Relaxed structures: ScRhPtZn

In ScRhPtZn, every Rh atom was replaced by Pd, Ag or Au. Each began in the structure of ScRhPtZn, and the atoms and the lattice relaxed within its symmetry.

ScRhPtZn (F-43m), relaxed in LDA (GPAW):
{"group": "F-43m", "cell": {"a": 6.146}, "sites": [["Pt", "4d", 0.25, 0.25, 0.75], ["Rh", "4c", 0.25, 0.25, 0.25], ["Sc", "4a", 0, 0, 0], ["Zn", "4b", 0, 0, 0.5]]}

ScRhPtZn (F-43m), relaxed in MS1 (VASP):
{"group": "F-43m", "cell": {"a": 6.228}, "sites": [["Pt", "4d", 0.25, 0.25, 0.75], ["Rh", "4c", 0.25, 0.25, 0.25], ["Sc", "4a", 0, 0, 0], ["Zn", "4b", 0, 0, 0.5]]}

ScRhPtZn (F-43m), relaxed in LAK (VASP):
{"group": "F-43m", "cell": {"a": 6.342}, "sites": [["Pt", "4d", 0.25, 0.25, 0.75], ["Rh", "4c", 0.25, 0.25, 0.25], ["Sc", "4a", 0, 0, 0], ["Zn", "4b", 0, 0, 0.5]]}

ScRhPtZn (F-43m), relaxed in HSE06 (our DFT code):
{"group": "F-43m", "cell": {"a": 6.245}, "sites": [["Pt", "4d", 0.25, 0.25, 0.75], ["Rh", "4c", 0.25, 0.25, 0.25], ["Sc", "4a", 0, 0, 0], ["Zn", "4b", 0, 0, 0.5]]}

ScPdPtZn (F-43m), unstable to distortion according to a learned potential, relaxed in PBEsol (our DFT code):
{"group": "F-43m", "cell": {"a": 6.276}, "sites": [["Pd", "4c", 0.25, 0.25, 0.25], ["Pt", "4d", 0.25, 0.25, 0.75], ["Sc", "4a", 0, 0, 0], ["Zn", "4b", 0, 0, 0.5]]}

ScPdPtZn (F-43m), unstable to distortion according to a learned potential, relaxed in LDA (GPAW):
{"group": "F-43m", "cell": {"a": 6.212}, "sites": [["Pd", "4c", 0.25, 0.25, 0.25], ["Pt", "4d", 0.25, 0.25, 0.75], ["Sc", "4a", 0, 0, 0], ["Zn", "4b", 0, 0, 0.5]]}

ScPdPtZn (F-43m), unstable to distortion according to a learned potential, relaxed in MS1 (VASP):
{"group": "F-43m", "cell": {"a": 6.309}, "sites": [["Pd", "4c", 0.25, 0.25, 0.25], ["Pt", "4d", 0.25, 0.25, 0.75], ["Sc", "4a", 0, 0, 0], ["Zn", "4b", 0, 0, 0.5]]}

ScPdPtZn (F-43m), unstable to distortion according to a learned potential, relaxed in LAK (VASP):
{"group": "F-43m", "cell": {"a": 6.428}, "sites": [["Pd", "4c", 0.25, 0.25, 0.25], ["Pt", "4d", 0.25, 0.25, 0.75], ["Sc", "4a", 0, 0, 0], ["Zn", "4b", 0, 0, 0.5]]}

ScPdPtZn (F-43m), unstable to distortion according to a learned potential, relaxed in HSE06 (our DFT code):
{"group": "F-43m", "cell": {"a": 6.344}, "sites": [["Pd", "4c", 0.25, 0.25, 0.25], ["Pt", "4d", 0.25, 0.25, 0.75], ["Sc", "4a", 0, 0, 0], ["Zn", "4b", 0, 0, 0.5]]}

ScAgPtZn (F-43m), relaxed in LDA (GPAW):
{"group": "F-43m", "cell": {"a": 6.302}, "sites": [["Ag", "4c", 0.25, 0.25, 0.25], ["Pt", "4d", 0.25, 0.25, 0.75], ["Sc", "4a", 0, 0, 0], ["Zn", "4b", 0, 0, 0.5]]}

ScAgPtZn (F-43m), relaxed in MS1 (VASP):
{"group": "F-43m", "cell": {"a": 6.408}, "sites": [["Ag", "4c", 0.25, 0.25, 0.25], ["Pt", "4d", 0.25, 0.25, 0.75], ["Sc", "4a", 0, 0, 0], ["Zn", "4b", 0, 0, 0.5]]}

ScAgPtZn (F-43m), relaxed in LAK (VASP):
{"group": "F-43m", "cell": {"a": 6.542}, "sites": [["Ag", "4c", 0.25, 0.25, 0.25], ["Pt", "4d", 0.25, 0.25, 0.75], ["Sc", "4a", 0, 0, 0], ["Zn", "4b", 0, 0, 0.5]]}

ScAgPtZn (F-43m), relaxed in HSE06 (our DFT code):
{"group": "F-43m", "cell": {"a": 6.451}, "sites": [["Ag", "4c", 0.25, 0.25, 0.25], ["Pt", "4d", 0.25, 0.25, 0.75], ["Sc", "4a", 0, 0, 0], ["Zn", "4b", 0, 0, 0.5]]}

ScAuPtZn (F-43m), relaxed in PBEsol (our DFT code):
{"group": "F-43m", "cell": {"a": 6.385}, "sites": [["Au", "4c", 0.25, 0.25, 0.25], ["Pt", "4d", 0.25, 0.25, 0.75], ["Sc", "4a", 0, 0, 0], ["Zn", "4b", 0, 0, 0.5]]}

ScAuPtZn (F-43m), relaxed in LDA (GPAW):
{"group": "F-43m", "cell": {"a": 6.324}, "sites": [["Au", "4c", 0.25, 0.25, 0.25], ["Pt", "4d", 0.25, 0.25, 0.75], ["Sc", "4a", 0, 0, 0], ["Zn", "4b", 0, 0, 0.5]]}

ScAuPtZn (F-43m), relaxed in MS1 (VASP):
{"group": "F-43m", "cell": {"a": 6.407}, "sites": [["Au", "4c", 0.25, 0.25, 0.25], ["Pt", "4d", 0.25, 0.25, 0.75], ["Sc", "4a", 0, 0, 0], ["Zn", "4b", 0, 0, 0.5]]}

ScAuPtZn (F-43m), relaxed in LAK (VASP):
{"group": "F-43m", "cell": {"a": 6.548}, "sites": [["Au", "4c", 0.25, 0.25, 0.25], ["Pt", "4d", 0.25, 0.25, 0.75], ["Sc", "4a", 0, 0, 0], ["Zn", "4b", 0, 0, 0.5]]}

ScAuPtZn (F-43m), relaxed in HSE06 (our DFT code):
{"group": "F-43m", "cell": {"a": 6.452}, "sites": [["Au", "4c", 0.25, 0.25, 0.25], ["Pt", "4d", 0.25, 0.25, 0.75], ["Sc", "4a", 0, 0, 0], ["Zn", "4b", 0, 0, 0.5]]}

ScAgPtZn (F-43m), held on the lattice of ScRhPtZn, relaxed in r2SCAN (our DFT code):
{"group": "F-43m", "cell": {"a": 6.239}, "sites": [["Ag", "4c", 0.25, 0.25, 0.25], ["Pt", "4d", 0.25, 0.25, 0.75], ["Sc", "4a", 0, 0, 0], ["Zn", "4b", 0, 0, 0.5]]}

ScAgPtZn (F-43m), held on the lattice of ScRhPtZn, relaxed in PBEsol (our DFT code):
{"group": "F-43m", "cell": {"a": 6.2}, "sites": [["Ag", "4c", 0.25, 0.25, 0.25], ["Pt", "4d", 0.25, 0.25, 0.75], ["Sc", "4a", 0, 0, 0], ["Zn", "4b", 0, 0, 0.5]]}

ScAgPtZn (F-43m), held on the lattice of ScRhPtZn, relaxed in LDA (GPAW):
{"group": "F-43m", "cell": {"a": 6.147}, "sites": [["Ag", "4c", 0.25, 0.25, 0.25], ["Pt", "4d", 0.25, 0.25, 0.75], ["Sc", "4a", 0, 0, 0], ["Zn", "4b", 0, 0, 0.5]]}

ScAgPtZn (F-43m), held on the lattice of ScRhPtZn, relaxed in MS1 (VASP):
{"group": "F-43m", "cell": {"a": 6.226}, "sites": [["Ag", "4c", 0.25, 0.25, 0.25], ["Pt", "4d", 0.25, 0.25, 0.75], ["Sc", "4a", 0, 0, 0], ["Zn", "4b", 0, 0, 0.5]]}

ScAgPtZn (F-43m), held on the lattice of ScRhPtZn, relaxed in LAK (VASP):
{"group": "F-43m", "cell": {"a": 6.342}, "sites": [["Ag", "4c", 0.25, 0.25, 0.25], ["Pt", "4d", 0.25, 0.25, 0.75], ["Sc", "4a", 0, 0, 0], ["Zn", "4b", 0, 0, 0.5]]}

ScAgPtZn (F-43m), held on the lattice of ScRhPtZn, relaxed in HSE06 (our DFT code):
{"group": "F-43m", "cell": {"a": 6.245}, "sites": [["Ag", "4c", 0.25, 0.25, 0.25], ["Pt", "4d", 0.25, 0.25, 0.75], ["Sc", "4a", 0, 0, 0], ["Zn", "4b", 0, 0, 0.5]]}
